Monoclinic Sr3Cu2Sn4 from first principles

The starting structure is a calculated one from the Alexandria database (agm005604162).

Method
r2SCAN: meta-GGA DFT (VASP), gave the structure
PBEsol: plane-wave DFT (GPAW), relaxed for itself
PET-MAD-S 1.6: machine-learned potential, relaxed for itself

Computing times, on virtual CPUs of a shared Intel Xeon server
Method | k-points | One run
r2SCAN (VASP) | 7×7×4 | not given
r2SCAN (GPAW) | 7×7×4 | 11 min on 8 CPUs
PBEsol (GPAW) | 7×7×4 | 2.7 min on 8 CPUs
PET-MAD-S 1.6 | n/a | under 1 s on 1 CPU
One run is the wall time to compute the 9-atom cell from scratch, at fixed geometry with those k-points, plus any analysis of its bands, orbitals and charges, which differs between methods.

The density of states is a broadened average over interpolated bands, and can be 20% or more from the value at the Fermi level itself.

Structure
data_Sr3Cu2Sn4
_symmetry_space_group_name_H-M 'C2/m'
_symmetry_Int_Tables_number 12
_cell_length_a 12.416
_cell_length_b 4.568
_cell_length_c 9.252
_cell_angle_alpha 90
_cell_angle_beta 97.99
_cell_angle_gamma 90
loop_
_atom_site_label
_atom_site_fract_x
_atom_site_fract_y
_atom_site_fract_z
Cu1 0.6064 0 0.2852
Sr1 0 0 0
Sr2 0.3398 0 0.3409
Sn1 0.0609 0 0.3784
Sn2 0.7184 0 0.0764

Properties
Property | Method and value
Formation energy (eV/atom) | r2SCAN gives −0.545, PBEsol gives −0.497, PET-MAD-S 1.6 gives −0.555
Volume per atom (Å³) | r2SCAN gives 28.87, PBEsol gives 27.89, PET-MAD-S 1.6 gives 28.57
Bulk modulus (GPa) | PET-MAD-S 1.6 gives 42
Density of states at E_F (states/eV per atom) | r2SCAN gives 0.46, PBEsol gives 0.50

It has no band gap in r2SCAN.

Stability
At 0 K, PET-MAD-S 1.6 finds no imaginary vibration in a supercell of 36 atoms.